Relaxed structures: YCuS2

Films of YCuS2 with (100) faces were cut to different thicknesses. Each has the bulk's composition, and bare surfaces. The in-plane lattice was held at the bulk's, and all atoms relaxed.

YCuS2 (Pnma), relaxed in HSE06 (VASP):
{"group": "Pnma", "cell": {"a": 13.452, "b": 3.963, "c": 6.257}, "sites": [["Cu", "4c", 0.0478, 0.75, 0.6182], ["S", "4c", 0.0376, 0.75, 0.2419], ["S", "4c", 0.2047, 0.75, 0.7656], ["Y", "4c", 0.1347, 0.25, 0.0047]]}

The (100) surface of YCuS2 (Pnma), 6.6 Å film, relaxed in HSE06 (VASP):
8
Lattice="3.9634 0 0 0 6.2576 0 0 0 18.3962" pbc="T T F"
S 2.973 4.563 6.423
Y 0.991 3.308 7.503
Cu 2.973 5.497 8.519
S 2.973 1.58 8.603
S 0.991 4.677 9.793
Cu 0.991 0.761 9.877
Y 2.973 2.949 10.893
S 0.991 1.694 11.973

The (100) surface of YCuS2 (Pnma), 6.6 Å film, relaxed in PBEsol (GPAW):
8
Lattice="3.9007 0 0 0 6.1766 0 0 0 18.3962" pbc="T T F"
S 2.926 4.596 6.493
Y 0.975 3.289 7.547
S 2.926 1.53 8.56
Cu 2.926 5.374 8.638
Cu 0.975 0.803 9.758
S 0.975 4.646 9.837
Y 2.926 2.888 10.85
S 0.975 1.581 11.903

The (100) surface of YCuS2 (Pnma), 6.6 Å film, relaxed in r2SCAN (VASP):
8
Lattice="3.9472 0 0 0 6.2459 0 0 0 18.3962" pbc="T T F"
S 2.96 4.623 6.462
Y 0.987 3.315 7.513
S 2.96 1.553 8.582
Cu 2.96 5.464 8.584
Cu 0.987 0.782 9.812
S 0.987 4.693 9.814
Y 2.96 2.931 10.883
S 0.987 1.622 11.934

The (100) surface of YCuS2 (Pnma), 13.3 Å film, relaxed in HSE06 (VASP):
16
Lattice="3.9634 0 0 0 6.2576 0 0 0 25.0415" pbc="T T F"
S 2.973 4.522 6.365
Y 0.991 3.266 7.46
Cu 2.973 5.519 8.42
S 2.973 1.59 8.617
S 0.991 4.654 9.72
Cu 0.991 0.751 9.769
Y 2.973 3.11 10.974
S 0.991 1.619 11.906
S 2.973 4.748 13.136
Y 0.991 6.239 14.068
S 2.973 1.525 15.321
Cu 2.973 3.88 15.272
S 0.991 4.719 16.425
Cu 0.991 2.39 16.621
Y 2.973 0.137 17.581
S 0.991 1.393 18.676

The (100) surface of YCuS2 (Pnma), 13.3 Å film, relaxed in PBEsol (GPAW):
16
Lattice="3.9007 0 0 0 6.1766 0 0 0 25.0415" pbc="T T F"
S 2.926 4.558 6.489
Y 0.975 3.248 7.548
S 2.926 1.534 8.616
Cu 2.926 5.373 8.619
Cu 0.975 0.8 9.744
S 0.975 4.632 9.804
Y 2.926 3.029 10.967
S 0.975 1.533 11.903
S 2.926 4.621 13.139
Y 0.975 6.117 14.074
S 2.926 1.543 15.238
Cu 2.926 3.888 15.298
Cu 0.975 2.284 16.423
S 0.975 4.622 16.426
Y 2.926 0.16 17.493
S 0.975 1.47 18.552

The (100) surface of YCuS2 (Pnma), 13.3 Å film, relaxed in r2SCAN (VASP):
16
Lattice="3.9472 0 0 0 6.2459 0 0 0 25.0415" pbc="T T F"
S 2.96 4.583 6.416
Y 0.987 3.271 7.475
Cu 2.96 5.469 8.516
S 2.96 1.559 8.603
Cu 0.987 0.775 9.734
S 0.987 4.673 9.742
Y 2.96 3.089 10.969
S 0.987 1.566 11.882
S 2.96 4.689 13.16
Y 0.987 6.212 14.073
S 2.96 1.55 15.299
Cu 2.96 3.898 15.307
S 0.987 4.682 16.439
Cu 0.987 2.346 16.525
Y 2.96 0.148 17.566
S 0.987 1.46 18.625

The (100) surface of YCuS2 (Pnma), 19.9 Å film, relaxed in HSE06 (VASP):
24
Lattice="3.9634 0 0 0 6.2576 0 0 0 31.6868" pbc="T T F"
S 2.973 4.561 6.31
Y 0.991 3.304 7.403
Cu 2.973 5.553 8.37
S 2.973 1.629 8.562
Cu 0.991 0.799 9.719
S 0.991 4.697 9.663
Y 2.973 3.155 10.919
S 0.991 1.665 11.856
S 2.973 4.791 13.083
Y 0.991 0.031 14.025
Cu 2.973 3.867 15.193
S 2.973 1.513 15.339
S 0.991 4.745 16.348
Cu 0.991 2.39 16.494
Y 2.973 6.226 17.662
S 0.991 1.466 18.604
S 2.973 4.592 19.83
Y 0.991 3.103 20.768
S 2.973 1.561 22.024
Cu 2.973 5.459 21.968
S 0.991 4.628 23.125
Cu 0.991 0.704 23.317
Y 2.973 2.954 24.283
S 0.991 1.697 25.377

The (100) surface of YCuS2 (Pnma), 19.9 Å film, relaxed in PBEsol (GPAW):
24
Lattice="3.9007 0 0 0 6.1766 0 0 0 31.6868" pbc="T T F"
S 2.926 4.596 6.487
Y 0.975 3.286 7.546
S 2.926 1.571 8.614
Cu 2.926 5.411 8.616
Cu 0.975 0.838 9.742
S 0.975 4.669 9.801
Y 2.926 3.068 10.966
S 0.975 1.571 11.901
S 2.926 4.656 13.139
Y 0.975 6.16 14.076
S 2.926 1.534 15.295
Cu 2.926 3.882 15.285
Cu 0.975 2.294 16.402
S 0.975 4.643 16.392
Y 2.926 0.016 17.611
S 0.975 1.52 18.548
S 2.926 4.606 19.786
Y 0.975 3.109 20.721
S 2.926 1.507 21.885
Cu 2.926 5.339 21.945
Cu 0.975 0.766 23.071
S 0.975 4.605 23.073
Y 2.926 2.891 24.141
S 0.975 1.581 25.2

The (100) surface of YCuS2 (Pnma), 19.9 Å film, relaxed in r2SCAN (VASP):
24
Lattice="3.9472 0 0 0 6.2459 0 0 0 31.6868" pbc="T T F"
S 2.96 4.627 6.374
Y 0.987 3.313 7.433
Cu 2.96 5.517 8.471
S 2.96 1.602 8.559
Cu 0.987 0.806 9.682
S 0.987 4.71 9.702
Y 2.96 3.128 10.929
S 0.987 1.599 11.835
S 2.96 4.72 13.125
Y 0.987 0.011 14.035
S 2.96 1.536 15.318
Cu 2.96 3.883 15.259
Cu 0.987 2.363 16.428
S 0.987 4.71 16.369
Y 2.96 6.235 17.652
S 0.987 1.526 18.562
S 2.96 4.647 19.851
Y 0.987 3.118 20.758
S 2.96 1.536 21.985
Cu 2.96 5.44 22.005
S 0.987 4.644 23.127
Cu 0.987 0.728 23.216
Y 2.96 2.933 24.254
S 0.987 1.619 25.313
